RbCuBr3 (Pbcn)

The starting structure is that of RbCuCl3 (Pbcn), with Cl replaced by Br.

How was it computed?
The geometry is from PBEsol (our DFT code, 420 eV cutoff) under symmetry constraints. Single-point runs followed with r2SCAN (our DFT code).

Computing times, on virtual CPUs of a shared Intel Xeon (Granite Rapids) server
Method | k-points | One run
PBEsol (our DFT code) | 4×3×5 | 1.7 min on 12 CPUs
r2SCAN (our DFT code) | 4×3×5 | 3 min on 4 CPUs
One run is the wall time to compute the 20-atom cell from scratch, at fixed geometry with those k-points, plus any analysis of its bands, orbitals and charges, which differs between methods.

The formation energy's elemental references include the Br2 molecule. Bulk RbCuBr3 was computed with parallel spins. At its relaxed geometry under PBEsol, the lower of two antiparallel starts ends about 20 meV per magnetic atom lower, so the moment, gap and stability given are not the ground state's.

Where are the atoms?
The crystal is orthorhombic (Pbcn). Its primitive cell in fractional coordinates:
a, b, c = 7.245, 12.176, 6.47 Å; α, β, γ = 90°, 90°, 90°
Cu 0 0 0.5
Cu 0.5 0.5 0
Cu 0.5 0.5 0.5
Cu 0 0 0
Br 0.5 0.652 0.75
Br 0 0.848 0.25
Br 0.5 0.348 0.25
Br 0 0.152 0.75
Br 0.751 0.9113 0.6918
Br 0.749 0.5887 0.1918
Br 0.251 0.5887 0.3082
Br 0.249 0.9113 0.8082
Br 0.751 0.0887 0.1918
Br 0.749 0.4113 0.6918
Br 0.251 0.4113 0.8082
Br 0.249 0.0887 0.3082
Rb 0.5 0.8397 0.25
Rb 0 0.6603 0.75
Rb 0.5 0.1603 0.75
Rb 0 0.3397 0.25

What does the calculation predict?
Method | Band gap (eV) | Formation energy (eV/atom) | Spin moment per atom (μB) | Volume per atom (Å³)
PBEsol | 0.00 | −0.999 | 0.16 | 28.54
r2SCAN | 0.29 | n/a | 0.20 | n/a

It has no band gap in PBEsol, and the states at the Fermi level are mainly Br p and Cu d. Local-orbital LDA in the program SIESTA disagrees on the spin moment per atom, giving 0.00 μB. The machine-learned potential MACE-MPA-0 has no result, as it relaxes the parent to another structure.